Relaxed structures: Ti2Ta2Ru3Cu

In Ti2Ta2Ru3Cu, one Cu atom in 4 was replaced by Ni, Ag or Pt. All runs used one cell of 32 atoms, in which the atoms and the lattice relaxed.

Ti2Ta2Ru3Cu (R3m), relaxed in HSE06:
{"group": "R3m", "cell": {"a": 4.381, "c": 21.553}, "sites": [["Cu", "3a", 0, 0, 0.6234], ["Ru", "3a", 0, 0, 0.1253], ["Ru", "3a", 0, 0, 0.3756], ["Ru", "3a", 0, 0, 0.8755], ["Ta", "3a", 0, 0, 0.0004], ["Ta", "3a", 0, 0, 0.5], ["Ti", "3a", 0, 0, 0.2506], ["Ti", "3a", 0, 0, 0.7493]]}

Ni substituting for Cu in Ti2Ta2Ru3Cu (R3m), 1 in 4, relaxed in r2SCAN:
{"group": "R3m", "cell": {"a": 8.765, "c": 21.618}, "sites": [["Cu", "9b", 0.1691, 0.3381, 0.4582], ["Ni", "3a", 0, 0, 0.1106], ["Ru", "3a", 0, 0, 0.3763], ["Ru", "3a", 0, 0, 0.6261], ["Ru", "3a", 0, 0, 0.8739], ["Ru", "9b", 0.0001, 0.5001, 0.3759], ["Ru", "9b", 0.1667, 0.3334, 0.959], ["Ru", "9b", 0.1674, 0.3348, 0.2098], ["Ta", "3a", 0, 0, 0.5007], ["Ta", "3a", 0, 0, 0.9977], ["Ta", "9b", 0.0012, 0.5006, 0.0007], ["Ta", "9b", 0.1706, 0.3412, 0.8338], ["Ti", "3a", 0, 0, 0.2475], ["Ti", "3a", 0, 0, 0.7511], ["Ti", "9b", 0.0005, 0.5003, 0.2493], ["Ti", "9b", 0.001, 0.5005, 0.752]]}

Ni substituting for Cu in Ti2Ta2Ru3Cu (R3m), 1 in 4, relaxed in PBEsol:
{"group": "R3m", "cell": {"a": 8.717, "c": 21.498}, "sites": [["Cu", "9b", 0.1695, 0.339, 0.4583], ["Ni", "3a", 0, 0, 0.1112], ["Ru", "3a", 0, 0, 0.3761], ["Ru", "3a", 0, 0, 0.6261], ["Ru", "3a", 0, 0, 0.8736], ["Ru", "9b", 0.0001, 0.5, 0.6256], ["Ru", "9b", 0.1667, 0.3335, 0.7092], ["Ru", "9b", 0.1675, 0.335, 0.2099], ["Ta", "3a", 0, 0, 0.5007], ["Ta", "3a", 0, 0, 0.9974], ["Ta", "9b", 0.0015, 0.5007, 0.0005], ["Ta", "9b", 0.1709, 0.3418, 0.8339], ["Ti", "3a", 0, 0, 0.2477], ["Ti", "3a", 0, 0, 0.7507], ["Ti", "9b", 0.0006, 0.5003, 0.2495], ["Ti", "9b", 0.0006, 0.5003, 0.7519]]}

Ni substituting for Cu in Ti2Ta2Ru3Cu (R3m), 1 in 4, relaxed in HSE06:
{"group": "R3m", "cell": {"a": 8.743, "c": 21.599}, "sites": [["Cu", "9b", 0.0047, 0.5024, 0.3752], ["Ni", "3a", 0, 0, 0.3906], ["Ru", "3a", 0, 0, 0.1239], ["Ru", "3a", 0, 0, 0.6256], ["Ru", "3a", 0, 0, 0.8738], ["Ru", "9b", 0.0001, 0.5, 0.8744], ["Ru", "9b", 0.0016, 0.5008, 0.623], ["Ru", "9b", 0.1669, 0.3338, 0.4578], ["Ta", "3a", 0, 0, 0.5019], ["Ta", "3a", 0, 0, 0.9994], ["Ta", "9b", 0.0089, 0.5044, 0.9998], ["Ta", "9b", 0.1673, 0.3346, 0.8324], ["Ti", "3a", 0, 0, 0.2525], ["Ti", "3a", 0, 0, 0.7487], ["Ti", "9b", 0.1668, 0.3337, 0.584], ["Ti", "9b", 0.1675, 0.335, 0.0812]]}

Ag substituting for Cu in Ti2Ta2Ru3Cu (R3m), 1 in 4, relaxed in r2SCAN:
{"group": "R3m", "cell": {"a": 8.814, "c": 21.646}, "sites": [["Ag", "3a", 0, 0, 0.1242], ["Cu", "9b", 0.0011, 0.5005, 0.123], ["Ru", "3a", 0, 0, 0.3757], ["Ru", "3a", 0, 0, 0.6252], ["Ru", "3a", 0, 0, 0.8756], ["Ru", "9b", 0.0015, 0.5008, 0.3756], ["Ru", "9b", 0.1668, 0.3335, 0.9588], ["Ru", "9b", 0.1671, 0.3342, 0.2087], ["Ta", "3a", 0, 0, 0.501], ["Ta", "3a", 0, 0, 0.9978], ["Ta", "9b", 0.0061, 0.5031, 0.5016], ["Ta", "9b", 0.1677, 0.3353, 0.3328], ["Ti", "3a", 0, 0, 0.2515], ["Ti", "3a", 0, 0, 0.7503], ["Ti", "9b", 0.0017, 0.5008, 0.2494], ["Ti", "9b", 0.1691, 0.3383, 0.083]]}

Ag substituting for Cu in Ti2Ta2Ru3Cu (R3m), 1 in 4, relaxed in PBEsol:
{"group": "R3m", "cell": {"a": 8.767, "c": 21.518}, "sites": [["Ag", "3a", 0, 0, 0.875], ["Cu", "9b", 0.1677, 0.3354, 0.2103], ["Ru", "3a", 0, 0, 0.1242], ["Ru", "3a", 0, 0, 0.3749], ["Ru", "3a", 0, 0, 0.6243], ["Ru", "9b", 0.0004, 0.5002, 0.3746], ["Ru", "9b", 0.0005, 0.5002, 0.1248], ["Ru", "9b", 0.1673, 0.3346, 0.9578], ["Ta", "3a", 0, 0, 0.0021], ["Ta", "3a", 0, 0, 0.4988], ["Ta", "9b", 0.0021, 0.5011, 0.0007], ["Ta", "9b", 0.1701, 0.3401, 0.8317], ["Ti", "3a", 0, 0, 0.2499], ["Ti", "3a", 0, 0, 0.748], ["Ti", "9b", 0.0046, 0.5023, 0.2508], ["Ti", "9b", 0.1674, 0.3348, 0.0837]]}

Ag substituting for Cu in Ti2Ta2Ru3Cu (R3m), 1 in 4, relaxed in HSE06:
{"group": "R3m", "cell": {"a": 8.791, "c": 21.624}, "sites": [["Ag", "3a", 0, 0, 0.623], ["Cu", "9b", 0.0002, 0.5001, 0.6232], ["Ru", "3a", 0, 0, 0.1253], ["Ru", "3a", 0, 0, 0.3758], ["Ru", "3a", 0, 0, 0.8753], ["Ru", "9b", 0.0014, 0.5007, 0.8752], ["Ru", "9b", 0.1668, 0.3335, 0.4588], ["Ru", "9b", 0.1672, 0.3344, 0.7094], ["Ta", "3a", 0, 0, 0.001], ["Ta", "3a", 0, 0, 0.4976], ["Ta", "9b", 0.005, 0.5025, 0.0015], ["Ta", "9b", 0.1675, 0.3351, 0.8331], ["Ti", "3a", 0, 0, 0.2502], ["Ti", "3a", 0, 0, 0.7509], ["Ti", "9b", 0.0018, 0.5009, 0.7494], ["Ti", "9b", 0.1692, 0.3385, 0.583]]}

Pt substituting for Cu in Ti2Ta2Ru3Cu (R3m), 1 in 4, relaxed in r2SCAN:
{"group": "R3m", "cell": {"a": 8.791, "c": 21.703}, "sites": [["Cu", "9b", 0.1713, 0.3426, 0.9576], ["Pt", "3a", 0, 0, 0.6125], ["Ru", "3a", 0, 0, 0.1261], ["Ru", "3a", 0, 0, 0.3735], ["Ru", "3a", 0, 0, 0.8755], ["Ru", "9b", 0.0007, 0.5003, 0.1261], ["Ru", "9b", 0.0016, 0.5008, 0.8758], ["Ru", "9b", 0.1668, 0.3336, 0.7105], ["Ta", "3a", 0, 0, 0.001], ["Ta", "3a", 0, 0, 0.4941], ["Ta", "9b", 0.1667, 0.3334, 0.8336], ["Ta", "9b", 0.1685, 0.3369, 0.3353], ["Ti", "3a", 0, 0, 0.2504], ["Ti", "3a", 0, 0, 0.7489], ["Ti", "9b", 0.0033, 0.5017, 0.7488], ["Ti", "9b", 0.1706, 0.3413, 0.5849]]}

Pt substituting for Cu in Ti2Ta2Ru3Cu (R3m), 1 in 4, relaxed in PBEsol:
{"group": "R3m", "cell": {"a": 8.744, "c": 21.566}, "sites": [["Cu", "9b", 0.0103, 0.5051, 0.8757], ["Pt", "3a", 0, 0, 0.8861], ["Ru", "3a", 0, 0, 0.1266], ["Ru", "3a", 0, 0, 0.374], ["Ru", "3a", 0, 0, 0.625], ["Ru", "9b", 0.1667, 0.3333, 0.4562], ["Ru", "9b", 0.1672, 0.3343, 0.9575], ["Ru", "9b", 0.1672, 0.3343, 0.7073], ["Ta", "3a", 0, 0, 0.0057], ["Ta", "3a", 0, 0, 0.4992], ["Ta", "9b", 0.0034, 0.5017, 0.4978], ["Ta", "9b", 0.1668, 0.3335, 0.3333], ["Ti", "3a", 0, 0, 0.2501], ["Ti", "3a", 0, 0, 0.7508], ["Ti", "9b", 0.0087, 0.5044, 0.2487], ["Ti", "9b", 0.1684, 0.3369, 0.0844]]}

Pt substituting for Cu in Ti2Ta2Ru3Cu (R3m), 1 in 4, relaxed in HSE06:
{"group": "R3m", "cell": {"a": 8.758, "c": 21.767}, "sites": [["Cu", "9b", 0.1717, 0.3435, 0.4587], ["Pt", "3a", 0, 0, 0.1076], ["Ru", "3a", 0, 0, 0.3758], ["Ru", "3a", 0, 0, 0.6263], ["Ru", "3a", 0, 0, 0.8732], ["Ru", "9b", 0.0018, 0.5009, 0.3749], ["Ru", "9b", 0.1667, 0.3334, 0.9591], ["Ru", "9b", 0.1677, 0.3354, 0.2117], ["Ta", "3a", 0, 0, 0.5012], ["Ta", "3a", 0, 0, 0.9924], ["Ta", "9b", 0.0003, 0.5001, 0.0012], ["Ta", "9b", 0.171, 0.342, 0.8349], ["Ti", "3a", 0, 0, 0.2484], ["Ti", "3a", 0, 0, 0.7505], ["Ti", "9b", 0.0035, 0.5018, 0.2491], ["Ti", "9b", 0.1701, 0.3402, 0.0852]]}
